Relaxed structures: Li2SrNb2O7

One point defect at a time was put into Li2SrNb2O7: O vacancy (site 2 of 4); Nb vacancy; H interstitial. The perfect cell has 24 atoms. Its lattice was held, and the atoms relaxed.

Li2SrNb2O7 (Cmcm), relaxed in PBE (Quantum ESPRESSO):
{"group": "Cmcm", "cell": {"a": 18.238, "b": 5.633, "c": 5.622}, "sites": [["Li", "8e", 0.2378, 0.5, 0], ["Nb", "8g", 0.1153, 0.2458, 0.75], ["O", "4c", 0, 0.298, 0.75], ["O", "8e", 0.0943, 0, 0], ["O", "8e", 0.1171, 0.5, 0], ["O", "8g", 0.2173, 0.2139, 0.75], ["Sr", "4c", 0, 0.2546, 0.25]]}

A neutral O vacancy (site 2 of 4) in Li2SrNb2O7 (Cmcm), 24-atom cell, spin-polarized, relaxed in PBE (Quantum ESPRESSO):
23
Lattice="0 0 5.6224 0 -5.6333 0 9.1189 2.8167 0" pbc="T T T"
O 1.833 -2.817 0
Li 4.737 -2.817 0
O 6.968 -2.817 0
Li 4.631 0 0
O 7.303 0 0
O 0.077 -1.118 1.229
O 3.957 -1.438 1.277
Nb 2.085 -1.476 1.45
Sr 9.043 -1.435 1.369
Nb 7.025 1.399 1.414
O 5.164 1.307 1.516
O 1.664 -2.817 2.811
Li 4.779 -2.817 2.811
O 7.192 -2.817 2.811
O 2.108 0 2.811
Li 4.303 0 2.811
O 7.488 0 2.811
O 5.164 -1.307 4.106
Nb 2.085 -4.157 4.173
Nb 7.025 -1.399 4.208
O 3.957 -4.195 4.345
Sr 9.043 1.435 4.253
O 0.077 -4.515 4.393

A neutral Nb vacancy in Li2SrNb2O7 (Cmcm), 24-atom cell, spin-polarized, relaxed in PBE (Quantum ESPRESSO):
23
Lattice="0 0 5.6224 0 -5.6333 0 9.1189 2.8167 0" pbc="T T T"
O 7.598 -2.51 0.022
Li 4.374 -2.751 0.099
O 1.812 0.07 0.131
Li 4.873 0.175 0.066
O 0.206 -1.837 1.129
O 4.745 -4.092 1.398
O 4.01 -1.251 1.401
Sr 9.113 -1.401 1.512
Nb 2.171 -1.4 1.578
Li 4.947 0.149 2.679
O 2.122 -2.891 2.838
Li 4.296 -2.92 2.837
O 7.614 -2.688 2.883
O 1.674 -0.089 2.907
O 6.932 0.042 2.922
O 5.021 -1.819 4.203
Nb 6.818 -1.43 4.198
O 3.956 1.124 4.199
O 9.053 -1.291 4.25
Sr 8.839 1.364 4.333
Nb 2.149 -4.332 4.351
O 6.792 0.206 5.247
O 2.07 -2.788 5.615

A neutral H interstitial in Li2SrNb2O7 (Cmcm), 24-atom cell, spin-polarized, relaxed in PBE (Quantum ESPRESSO):
25
Lattice="0 0 5.6224 0 -5.6333 0 9.1189 2.8167 0" pbc="T T T"
O 1.695 -0.016 0.046
O 2.284 -2.824 0.076
O 7.493 -2.831 0.063
O 6.994 0.012 0.064
O 5.138 -3.878 1.462
O 0.067 -1.727 1.462
Nb 1.965 -1.474 1.462
Sr 9.113 -1.436 1.462
O 3.969 -0.779 1.462
H 3.789 0.198 1.462
Nb 6.962 1.445 1.462
O 2.284 -2.824 2.848
O 7.493 -2.831 2.861
O 1.695 -0.016 2.877
O 6.994 0.012 2.86
Li 4.356 -2.917 2.988
Li 4.951 -0.112 3.04
Nb 2.134 -4.316 4.273
O 0.06 -3.897 4.273
O 5.226 -1.649 4.273
Nb 7.115 -1.449 4.273
O 4.019 1.151 4.273
Sr 9.107 1.388 4.273
Li 4.951 -0.112 5.506
Li 4.356 -2.917 5.558
